Relaxed structures: Nb3Si5C8

Hydrostatic pressure was applied to Nb3Si5C8. The atoms and the lattice relaxed at each pressure.

Nb3Si5C8 (P3m1), relaxed in PBEsol (VASP):
{"group": "P3m1", "cell": {"a": 3.17, "c": 21.571}, "sites": [["C", "1a", 0, 0, 0.0052], ["C", "1a", 0, 0, 0.2367], ["C", "1a", 0, 0, 0.4905], ["C", "1a", 0, 0, 0.7474], ["C", "1b", "1/3", "2/3", 0.1209], ["C", "1b", "1/3", "2/3", 0.6332], ["C", "1c", "2/3", "1/3", 0.377], ["C", "1c", "2/3", "1/3", 0.8903], ["Nb", "1a", 0, 0, 0.3367], ["Nb", "1a", 0, 0, 0.592], ["Nb", "1a", 0, 0, 0.8485], ["Si", "1a", 0, 0, 0.0941], ["Si", "1b", "1/3", "2/3", 0.2104], ["Si", "1b", "1/3", "2/3", 0.7237], ["Si", "1c", "2/3", "1/3", 0.4677], ["Si", "1c", "2/3", "1/3", 0.9776]]}

Nb3Si5C8 (P3m1), at 2 GPa, relaxed in r2SCAN (VASP):
{"group": "P3m1", "cell": {"a": 3.173, "c": 21.523}, "sites": [["C", "1a", 0, 0, 0.0051], ["C", "1a", 0, 0, 0.2364], ["C", "1a", 0, 0, 0.49], ["C", "1a", 0, 0, 0.7469], ["C", "1b", "1/3", "2/3", 0.1207], ["C", "1b", "1/3", "2/3", 0.6335], ["C", "1c", "2/3", "1/3", 0.3771], ["C", "1c", "2/3", "1/3", 0.8906], ["Nb", "1a", 0, 0, 0.337], ["Nb", "1a", 0, 0, 0.5925], ["Nb", "1a", 0, 0, 0.849], ["Si", "1a", 0, 0, 0.094], ["Si", "1b", "1/3", "2/3", 0.2101], ["Si", "1b", "1/3", "2/3", 0.7238], ["Si", "1c", "2/3", "1/3", 0.4677], ["Si", "1c", "2/3", "1/3", 0.9776]]}

Nb3Si5C8 (P3m1), at 2 GPa, relaxed in PBEsol (VASP):
{"group": "P3m1", "cell": {"a": 3.16, "c": 21.501}, "sites": [["C", "1a", 0, 0, 0.0052], ["C", "1a", 0, 0, 0.2367], ["C", "1a", 0, 0, 0.4904], ["C", "1a", 0, 0, 0.7473], ["C", "1b", "1/3", "2/3", 0.1209], ["C", "1b", "1/3", "2/3", 0.6333], ["C", "1c", "2/3", "1/3", 0.3771], ["C", "1c", "2/3", "1/3", 0.8904], ["Nb", "1a", 0, 0, 0.3366], ["Nb", "1a", 0, 0, 0.5919], ["Nb", "1a", 0, 0, 0.8485], ["Si", "1a", 0, 0, 0.0942], ["Si", "1b", "1/3", "2/3", 0.2104], ["Si", "1b", "1/3", "2/3", 0.7237], ["Si", "1c", "2/3", "1/3", 0.4677], ["Si", "1c", "2/3", "1/3", 0.9777]]}

Nb3Si5C8 (P3m1), at 4 GPa, relaxed in r2SCAN (VASP):
{"group": "P3m1", "cell": {"a": 3.163, "c": 21.454}, "sites": [["C", "1a", 0, 0, 0.0052], ["C", "1a", 0, 0, 0.2363], ["C", "1a", 0, 0, 0.49], ["C", "1a", 0, 0, 0.7468], ["C", "1b", "1/3", "2/3", 0.1207], ["C", "1b", "1/3", "2/3", 0.6335], ["C", "1c", "2/3", "1/3", 0.3772], ["C", "1c", "2/3", "1/3", 0.8907], ["Nb", "1a", 0, 0, 0.337], ["Nb", "1a", 0, 0, 0.5924], ["Nb", "1a", 0, 0, 0.8489], ["Si", "1a", 0, 0, 0.094], ["Si", "1b", "1/3", "2/3", 0.2101], ["Si", "1b", "1/3", "2/3", 0.7239], ["Si", "1c", "2/3", "1/3", 0.4677], ["Si", "1c", "2/3", "1/3", 0.9776]]}

Nb3Si5C8 (P3m1), at 4 GPa, relaxed in PBEsol (VASP):
{"group": "P3m1", "cell": {"a": 3.15, "c": 21.434}, "sites": [["C", "1a", 0, 0, 0.0052], ["C", "1a", 0, 0, 0.2366], ["C", "1a", 0, 0, 0.4904], ["C", "1a", 0, 0, 0.7473], ["C", "1b", "1/3", "2/3", 0.1209], ["C", "1b", "1/3", "2/3", 0.6334], ["C", "1c", "2/3", "1/3", 0.3772], ["C", "1c", "2/3", "1/3", 0.8905], ["Nb", "1a", 0, 0, 0.3366], ["Nb", "1a", 0, 0, 0.5918], ["Nb", "1a", 0, 0, 0.8484], ["Si", "1a", 0, 0, 0.0942], ["Si", "1b", "1/3", "2/3", 0.2103], ["Si", "1b", "1/3", "2/3", 0.7237], ["Si", "1c", "2/3", "1/3", 0.4677], ["Si", "1c", "2/3", "1/3", 0.9778]]}

Nb3Si5C8 (P3m1), at 6 GPa, relaxed in r2SCAN (VASP):
{"group": "P3m1", "cell": {"a": 3.154, "c": 21.388}, "sites": [["C", "1a", 0, 0, 0.0052], ["C", "1a", 0, 0, 0.2362], ["C", "1a", 0, 0, 0.49], ["C", "1a", 0, 0, 0.7467], ["C", "1b", "1/3", "2/3", 0.1207], ["C", "1b", "1/3", "2/3", 0.6336], ["C", "1c", "2/3", "1/3", 0.3773], ["C", "1c", "2/3", "1/3", 0.8907], ["Nb", "1a", 0, 0, 0.3369], ["Nb", "1a", 0, 0, 0.5923], ["Nb", "1a", 0, 0, 0.8488], ["Si", "1a", 0, 0, 0.094], ["Si", "1b", "1/3", "2/3", 0.2101], ["Si", "1b", "1/3", "2/3", 0.7239], ["Si", "1c", "2/3", "1/3", 0.4678], ["Si", "1c", "2/3", "1/3", 0.9777]]}

Nb3Si5C8 (P3m1), at 6 GPa, relaxed in PBEsol (VASP):
{"group": "P3m1", "cell": {"a": 3.141, "c": 21.37}, "sites": [["C", "1a", 0, 0, 0.0053], ["C", "1a", 0, 0, 0.2365], ["C", "1a", 0, 0, 0.4903], ["C", "1a", 0, 0, 0.7472], ["C", "1b", "1/3", "2/3", 0.1209], ["C", "1b", "1/3", "2/3", 0.6335], ["C", "1c", "2/3", "1/3", 0.3773], ["C", "1c", "2/3", "1/3", 0.8906], ["Nb", "1a", 0, 0, 0.3365], ["Nb", "1a", 0, 0, 0.5917], ["Nb", "1a", 0, 0, 0.8483], ["Si", "1a", 0, 0, 0.0943], ["Si", "1b", "1/3", "2/3", 0.2103], ["Si", "1b", "1/3", "2/3", 0.7237], ["Si", "1c", "2/3", "1/3", 0.4677], ["Si", "1c", "2/3", "1/3", 0.9779]]}

Nb3Si5C8 (P3m1), at 8 GPa, relaxed in r2SCAN (VASP):
{"group": "P3m1", "cell": {"a": 3.145, "c": 21.324}, "sites": [["C", "1a", 0, 0, 0.0052], ["C", "1a", 0, 0, 0.2361], ["C", "1a", 0, 0, 0.4899], ["C", "1a", 0, 0, 0.7467], ["C", "1b", "1/3", "2/3", 0.1207], ["C", "1b", "1/3", "2/3", 0.6337], ["C", "1c", "2/3", "1/3", 0.3774], ["C", "1c", "2/3", "1/3", 0.8908], ["Nb", "1a", 0, 0, 0.3369], ["Nb", "1a", 0, 0, 0.5923], ["Nb", "1a", 0, 0, 0.8487], ["Si", "1a", 0, 0, 0.0941], ["Si", "1b", "1/3", "2/3", 0.2101], ["Si", "1b", "1/3", "2/3", 0.7239], ["Si", "1c", "2/3", "1/3", 0.4678], ["Si", "1c", "2/3", "1/3", 0.9778]]}

Nb3Si5C8 (P3m1), at 8 GPa, relaxed in PBEsol (VASP):
{"group": "P3m1", "cell": {"a": 3.132, "c": 21.309}, "sites": [["C", "1a", 0, 0, 0.0053], ["C", "1a", 0, 0, 0.2364], ["C", "1a", 0, 0, 0.4903], ["C", "1a", 0, 0, 0.7472], ["C", "1b", "1/3", "2/3", 0.1208], ["C", "1b", "1/3", "2/3", 0.6336], ["C", "1c", "2/3", "1/3", 0.3775], ["C", "1c", "2/3", "1/3", 0.8907], ["Nb", "1a", 0, 0, 0.3364], ["Nb", "1a", 0, 0, 0.5916], ["Nb", "1a", 0, 0, 0.8482], ["Si", "1a", 0, 0, 0.0943], ["Si", "1b", "1/3", "2/3", 0.2103], ["Si", "1b", "1/3", "2/3", 0.7237], ["Si", "1c", "2/3", "1/3", 0.4678], ["Si", "1c", "2/3", "1/3", 0.978]]}
